Relaxed structures: SiO2

In SiO2, one Si atom in 8 (site 1 of 4) was replaced by Al, Ga or Ge. All runs used one cell of 24 atoms, in which the atoms and the lattice relaxed.

Ge substituting for Si (site 1 of 4) in SiO2 (P1), 1 in 8, relaxed in PBEsol (VASP):
24
Lattice="3.0588 -3.4636 -6.0973 -3.3988 3.4028 -6.0826 3.4501 6.9816 0.0228" pbc="T T T"
Si 2.109 6.399 -10.583
O 3.449 5.971 -9.772
Ge -1.384 2.12 -9.106
O 2.336 2.795 -8.468
O 0.275 4.43 -8.197
O 5.218 4.713 -8.192
O -0.07 1.791 -7.991
Si 0.957 3.031 -7.666
O 1.245 3.125 -6.081
O 5.909 3.391 -6.011
O 4.387 1.823 -4.551
O -0.583 1.988 -4.553
Si 0.721 2.961 -4.554
O 2.614 -0.147 -4.235
O 1.124 6.936 -4.165
O 0.305 4.405 -3.95
O 4.83 4.269 -3.735
Si 3.146 1.295 -3.647
O 1.932 2.369 -3.649
Si 1.64 8.402 -3.632
Si 0.611 5.759 -3.134
O 0.799 -0.449 -2.118
O 1.78 5.545 -2.009
Si 2.761 6.761 -1.517
